Relaxed structures: RbGeCl3

Films of RbGeCl3 with (100) faces were cut to different thicknesses. Each has the bulk's composition, and bare surfaces. The in-plane lattice was held at the bulk's, and all atoms relaxed.

RbGeCl3 (P21/m), relaxed in PBEsol (GPAW):
{"group": "P2_1/m", "cell": {"a": 5.691, "b": 6.946, "c": 7.84, "beta": 106.23}, "sites": [["Cl", "2e", 0.3381, 0.75, 0.8801], ["Cl", "4f", 0.1856, 0.003, 0.318], ["Ge", "2e", 0.0692, 0.25, 0.1105], ["Rb", "2e", 0.3224, 0.25, 0.7003]]}

The (100) surface of RbGeCl3 (P21/m), 5.5 Å film, relaxed in PBEsol (GPAW):
10
Lattice="6.9459 0 0 0 7.8392 0 0 0 16.6961" pbc="T T F"
Cl 0.035 3.631 6.772
Cl 3.438 3.631 6.772
Cl 5.209 7.178 6.997
Rb 1.736 6.416 7.316
Ge 1.736 2.474 7.818
Ge 5.209 0.702 8.878
Rb 5.209 4.599 9.38
Cl 1.736 3.837 9.699
Cl 3.508 7.384 9.924
Cl 6.911 7.384 9.924

The (100) surface of RbGeCl3 (P21/m), 10.9 Å film, relaxed in PBEsol (GPAW):
20
Lattice="6.9459 0 0 0 7.8392 0 0 0 22.1608" pbc="T T F"
Cl 5.209 7.591 6.519
Rb 1.736 6.445 6.845
Cl 0.026 3.696 7.201
Cl 3.447 3.696 7.201
Ge 1.736 2.316 7.923
Ge 5.209 0.729 8.61
Cl 3.497 7.211 9.45
Cl 6.922 7.211 9.45
Rb 5.209 4.37 10.019
Cl 1.736 3.081 10.118
Cl 5.209 1.683 12.043
Rb 1.736 0.394 12.141
Cl 0.024 5.392 12.711
Cl 3.449 5.392 12.711
Ge 1.736 4.035 13.551
Ge 5.209 2.448 14.237
Cl 3.499 1.068 14.96
Cl 6.92 1.068 14.96
Rb 5.209 6.158 15.316
Cl 1.736 5.012 15.642

The (100) surface of RbGeCl3 (P21/m), 16.4 Å film, relaxed in PBEsol (GPAW):
30
Lattice="6.9459 0 0 0 7.8392 0 0 0 27.6256" pbc="T T F"
Cl 5.209 7.628 6.481
Rb 1.736 6.467 6.798
Cl 0.025 3.724 7.193
Cl 3.448 3.724 7.193
Ge 1.736 2.34 7.902
Ge 5.209 0.737 8.586
Cl 3.498 7.203 9.406
Cl 6.921 7.203 9.406
Rb 5.209 4.39 10.033
Cl 1.736 3.084 10.106
Cl 5.209 1.697 11.983
Rb 1.736 0.335 12.071
Cl 0.021 5.359 12.771
Cl 3.452 5.359 12.771
Ge 1.736 3.926 13.426
Ge 5.209 2.425 14.2
Cl 3.494 0.993 14.855
Cl 6.925 0.993 14.855
Cl 1.736 4.655 15.643
Rb 5.209 6.017 15.554
Cl 5.209 3.268 17.519
Rb 1.736 1.962 17.593
Cl 0.025 6.988 18.22
Cl 3.448 6.988 18.22
Ge 1.736 5.615 19.039
Ge 5.209 4.011 19.723
Cl 3.498 2.628 20.432
Cl 6.921 2.628 20.432
Rb 5.209 7.725 20.828
Cl 1.736 6.564 21.145

The (100) surface of RbGeCl3 (P21/m), 21.9 Å film, relaxed in PBEsol (GPAW):
40
Lattice="6.9459 0 0 0 7.8392 0 0 0 33.0903" pbc="T T F"
Cl 5.209 7.621 6.446
Rb 1.736 6.467 6.767
Cl 0.025 3.726 7.165
Cl 3.448 3.726 7.165
Ge 1.736 2.345 7.879
Ge 5.209 0.741 8.547
Cl 3.497 7.21 9.373
Cl 6.922 7.21 9.373
Rb 5.209 4.404 10.01
Cl 1.736 3.098 10.08
Cl 5.209 1.712 11.949
Rb 1.736 0.345 12.034
Cl 0.019 5.375 12.756
Cl 3.454 5.375 12.756
Ge 1.736 3.942 13.4
Ge 5.209 2.429 14.172
Cl 3.495 0.986 14.815
Cl 6.924 0.986 14.815
Cl 1.736 4.653 15.625
Rb 5.209 6.035 15.564
Rb 1.736 1.905 17.527
Cl 5.209 3.287 17.465
Cl 0.022 6.953 18.275
Cl 3.451 6.953 18.275
Ge 1.736 5.511 18.918
Ge 5.209 3.998 19.69
Cl 3.492 2.565 20.334
Cl 6.927 2.565 20.334
Cl 1.736 6.228 21.141
Rb 5.209 7.595 21.056
Cl 5.209 4.842 23.01
Rb 1.736 3.536 23.08
Cl 0.024 0.73 23.718
Cl 3.449 0.73 23.718
Ge 1.736 7.199 24.544
Ge 5.209 5.595 25.212
Cl 3.498 4.214 25.925
Cl 6.921 4.214 25.925
Rb 5.209 1.473 26.324
Cl 1.736 0.319 26.644
